Relaxed structures: YScB2O6

One point defect at a time was put into YScB2O6: B vacancy; Y vacancy. The perfect cell has 40 atoms. Its lattice was held, and the atoms relaxed.

YScB2O6 (R-3), relaxed in PBE (GPAW):
{"group": "R-3", "cell": {"a": 4.893, "c": 16.071}, "sites": [["B", "6c", 0, 0, 0.2549], ["O", "18f", 0.0182, 0.726, 0.7464], ["Sc", "3a", 0, 0, 0], ["Y", "3b", 0, 0, 0.5]]}

A neutral B vacancy in YScB2O6 (R-3), 40-atom cell, spin-polarized, relaxed in PBE (GPAW):
{"group": "R3", "cell": {"a": 9.786, "c": 16.071}, "sites": [["B", "3a", 0, 0, 0.7549], ["B", "9b", 0.0008, 0.5106, 0.7426], ["B", "9b", 0.1529, 0.8172, 0.5874], ["O", "9b", 0.0029, 0.3752, 0.2568], ["O", "9b", 0.0058, 0.1443, 0.7532], ["O", "9b", 0.0108, 0.8186, 0.5861], ["O", "9b", 0.0209, 0.6776, 0.0812], ["O", "9b", 0.0404, 0.1862, 0.073], ["O", "9b", 0.0684, 0.8927, 0.2424], ["O", "9b", 0.1539, 0.6769, 0.5853], ["O", "9b", 0.163, 0.4672, 0.0785], ["Sc", "3a", 0, 0, 0.9889], ["Sc", "9b", 0.1599, 0.3407, 0.3375], ["Y", "3a", 0, 0, 0.4984], ["Y", "9b", 0.1806, 0.3818, 0.8437]]}

A neutral Y vacancy in YScB2O6 (R-3), 40-atom cell, spin-polarized, relaxed in PBE (GPAW):
{"group": "R-3", "cell": {"a": 9.786, "c": 16.071}, "sites": [["B", "6c", 0, 0, 0.2552], ["B", "18f", 0.002, 0.5033, 0.7451], ["O", "18f", 0.0078, 0.8624, 0.2532], ["O", "18f", 0.0078, 0.3616, 0.2524], ["O", "18f", 0.0233, 0.8152, 0.5942], ["O", "18f", 0.0301, 0.1835, 0.0816], ["Sc", "3a", 0, 0, 0], ["Sc", "9e", 0, 0.5, 0], ["Y", "9d", 0, 0.5, 0.5]]}
